Relaxed structures: Cd2HgZnS4

In Cd2HgZnS4, every Cd atom was replaced by Mg or Pb. Each began in the structure of Cd2HgZnS4, and the atoms and the lattice relaxed within its symmetry.

Cd2HgZnS4 (P3m1), relaxed in HSE06 (our DFT code):
{"group": "P3m1", "cell": {"a": 4.081, "c": 13.414}, "sites": [["Cd", "1a", 0, 0, 0.9999], ["Cd", "1c", "2/3", "1/3", 0.7426], ["Hg", "1b", "1/3", "2/3", 0.261], ["S", "1a", 0, 0, 0.189], ["S", "1a", 0, 0, 0.6749], ["S", "1b", "1/3", "2/3", 0.4509], ["S", "1c", "2/3", "1/3", 0.9317], ["Zn", "1a", 0, 0, 0.5002]]}

Cd2HgZnS4 (P3m1), relaxed in LDA (VASP):
{"group": "P3m1", "cell": {"a": 3.996, "c": 13.207}, "sites": [["Cd", "1a", 0, 0, 0], ["Cd", "1c", "2/3", "1/3", 0.7425], ["Hg", "1b", "1/3", "2/3", 0.2627], ["S", "1a", 0, 0, 0.188], ["S", "1a", 0, 0, 0.6736], ["S", "1b", "1/3", "2/3", 0.4525], ["S", "1c", "2/3", "1/3", 0.9307], ["Zn", "1a", 0, 0, 0.5]]}

Cd2HgZnS4 (P3m1), relaxed in HISS (our DFT code):
{"group": "P3m1", "cell": {"a": 4.054, "c": 13.338}, "sites": [["Cd", "1a", 0, 0, 0.0001], ["Cd", "1c", "2/3", "1/3", 0.7426], ["Hg", "1b", "1/3", "2/3", 0.2612], ["S", "1a", 0, 0, 0.1892], ["S", "1a", 0, 0, 0.6746], ["S", "1b", "1/3", "2/3", 0.4507], ["S", "1c", "2/3", "1/3", 0.9316], ["Zn", "1a", 0, 0, 0.5001]]}

Cd2HgZnS4 (P3m1), relaxed in AM05 (SIESTA):
{"group": "P3m1", "cell": {"a": 4.076, "c": 13.407}, "sites": [["Cd", "1a", 0, 0, 0.9993], ["Cd", "1c", "2/3", "1/3", 0.7426], ["Hg", "1b", "1/3", "2/3", 0.261], ["S", "1a", 0, 0, 0.1882], ["S", "1a", 0, 0, 0.6754], ["S", "1b", "1/3", "2/3", 0.4515], ["S", "1c", "2/3", "1/3", 0.9314], ["Zn", "1a", 0, 0, 0.5005]]}

Mg2HgZnS4 (P3m1), relaxed in LDA (VASP):
{"group": "P3m1", "cell": {"a": 3.942, "c": 12.943}, "sites": [["Hg", "1b", "1/3", "2/3", 0.26], ["Mg", "1a", 0, 0, 0.9938], ["Mg", "1c", "2/3", "1/3", 0.7446], ["S", "1a", 0, 0, 0.1805], ["S", "1a", 0, 0, 0.6823], ["S", "1b", "1/3", "2/3", 0.4532], ["S", "1c", "2/3", "1/3", 0.9314], ["Zn", "1a", 0, 0, 0.5043]]}

Mg2HgZnS4 (P3m1), relaxed in HISS (our DFT code):
{"group": "P3m1", "cell": {"a": 3.989, "c": 13.045}, "sites": [["Hg", "1b", "1/3", "2/3", 0.2581], ["Mg", "1a", 0, 0, 0.9939], ["Mg", "1c", "2/3", "1/3", 0.7453], ["S", "1a", 0, 0, 0.1809], ["S", "1a", 0, 0, 0.6837], ["S", "1b", "1/3", "2/3", 0.4515], ["S", "1c", "2/3", "1/3", 0.9322], ["Zn", "1a", 0, 0, 0.5044]]}

Pb2HgZnS4 (P3m1), unstable to distortion according to a learned potential, relaxed in PBEsol (our DFT code):
{"group": "P3m1", "cell": {"a": 4.037, "c": 15.405}, "sites": [["Hg", "1b", "1/3", "2/3", 0.2792], ["Pb", "1a", 0, 0, 0.0216], ["Pb", "1c", "2/3", "1/3", 0.7308], ["S", "1a", 0, 0, 0.2205], ["S", "1a", 0, 0, 0.6385], ["S", "1b", "1/3", "2/3", 0.449], ["S", "1c", "2/3", "1/3", 0.9276], ["Zn", "1a", 0, 0, 0.483]]}

Pb2HgZnS4 (P3m1), unstable to distortion according to a learned potential, relaxed in r2SCAN (our DFT code):
{"group": "P3m1", "cell": {"a": 4.06, "c": 15.696}, "sites": [["Hg", "1b", "1/3", "2/3", 0.2798], ["Pb", "1a", 0, 0, 0.0208], ["Pb", "1c", "2/3", "1/3", 0.7283], ["S", "1a", 0, 0, 0.2225], ["S", "1a", 0, 0, 0.6377], ["S", "1b", "1/3", "2/3", 0.45], ["S", "1c", "2/3", "1/3", 0.9286], ["Zn", "1a", 0, 0, 0.4823]]}

Pb2HgZnS4 (P3m1), unstable to distortion according to a learned potential, relaxed in LDA (VASP):
{"group": "P3m1", "cell": {"a": 3.992, "c": 15.297}, "sites": [["Hg", "1b", "1/3", "2/3", 0.28], ["Pb", "1a", 0, 0, 0.0226], ["Pb", "1c", "2/3", "1/3", 0.7322], ["S", "1a", 0, 0, 0.2189], ["S", "1a", 0, 0, 0.6376], ["S", "1b", "1/3", "2/3", 0.4487], ["S", "1c", "2/3", "1/3", 0.9265], ["Zn", "1a", 0, 0, 0.4834]]}

Pb2HgZnS4 (P3m1), unstable to distortion according to a learned potential, relaxed in HISS (our DFT code):
{"group": "P3m1", "cell": {"a": 4.049, "c": 15.702}, "sites": [["Hg", "1b", "1/3", "2/3", 0.2789], ["Pb", "1a", 0, 0, 0.0202], ["Pb", "1c", "2/3", "1/3", 0.7264], ["S", "1a", 0, 0, 0.2258], ["S", "1a", 0, 0, 0.6381], ["S", "1b", "1/3", "2/3", 0.4495], ["S", "1c", "2/3", "1/3", 0.9303], ["Zn", "1a", 0, 0, 0.4807]]}

Pb2HgZnS4 (P3m1), unstable to distortion according to a learned potential, relaxed in AM05 (SIESTA):
{"group": "P3m1", "cell": {"a": 4.111, "c": 15.463}, "sites": [["Hg", "1b", "1/3", "2/3", 0.2783], ["Pb", "1a", 0, 0, 0.0213], ["Pb", "1c", "2/3", "1/3", 0.7311], ["S", "1a", 0, 0, 0.2201], ["S", "1a", 0, 0, 0.64], ["S", "1b", "1/3", "2/3", 0.4485], ["S", "1c", "2/3", "1/3", 0.9277], ["Zn", "1a", 0, 0, 0.4829]]}

Pb2HgZnS4 (P3m1), held on the lattice of Cd2HgZnS4, relaxed in HSE06 (our DFT code):
{"group": "P3m1", "cell": {"a": 4.081, "c": 13.413}, "sites": [["Hg", "1b", "1/3", "2/3", 0.269], ["Pb", "1a", 0, 0, 0.0256], ["Pb", "1c", "2/3", "1/3", 0.7289], ["S", "1a", 0, 0, 0.2324], ["S", "1a", 0, 0, 0.6391], ["S", "1b", "1/3", "2/3", 0.4549], ["S", "1c", "2/3", "1/3", 0.9322], ["Zn", "1a", 0, 0, 0.4679]]}

Pb2HgZnS4 (P3m1), held on the lattice of Cd2HgZnS4, relaxed in PBEsol (our DFT code):
{"group": "P3m1", "cell": {"a": 4.033, "c": 13.302}, "sites": [["Hg", "1b", "1/3", "2/3", 0.27], ["Pb", "1a", 0, 0, 0.0275], ["Pb", "1c", "2/3", "1/3", 0.7292], ["S", "1a", 0, 0, 0.2337], ["S", "1a", 0, 0, 0.6364], ["S", "1b", "1/3", "2/3", 0.4573], ["S", "1c", "2/3", "1/3", 0.931], ["Zn", "1a", 0, 0, 0.4647]]}

Pb2HgZnS4 (P3m1), held on the lattice of Cd2HgZnS4, relaxed in r2SCAN (our DFT code):
{"group": "P3m1", "cell": {"a": 4.065, "c": 13.43}, "sites": [["Hg", "1b", "1/3", "2/3", 0.2683], ["Pb", "1a", 0, 0, 0.0269], ["Pb", "1c", "2/3", "1/3", 0.7294], ["S", "1a", 0, 0, 0.2332], ["S", "1a", 0, 0, 0.6378], ["S", "1b", "1/3", "2/3", 0.4548], ["S", "1c", "2/3", "1/3", 0.9319], ["Zn", "1a", 0, 0, 0.4677]]}

Pb2HgZnS4 (P3m1), held on the lattice of Cd2HgZnS4, relaxed in LDA (VASP):
{"group": "P3m1", "cell": {"a": 3.996, "c": 13.207}, "sites": [["Hg", "1b", "1/3", "2/3", 0.2713], ["Pb", "1a", 0, 0, 0.0291], ["Pb", "1c", "2/3", "1/3", 0.729], ["S", "1a", 0, 0, 0.2349], ["S", "1a", 0, 0, 0.634], ["S", "1b", "1/3", "2/3", 0.4593], ["S", "1c", "2/3", "1/3", 0.9304], ["Zn", "1a", 0, 0, 0.462]]}

Pb2HgZnS4 (P3m1), held on the lattice of Cd2HgZnS4, relaxed in HISS (our DFT code):
{"group": "P3m1", "cell": {"a": 4.054, "c": 13.338}, "sites": [["Hg", "1b", "1/3", "2/3", 0.2677], ["Pb", "1a", 0, 0, 0.0261], ["Pb", "1c", "2/3", "1/3", 0.7287], ["S", "1a", 0, 0, 0.2338], ["S", "1a", 0, 0, 0.639], ["S", "1b", "1/3", "2/3", 0.4541], ["S", "1c", "2/3", "1/3", 0.9329], ["Zn", "1a", 0, 0, 0.4678]]}
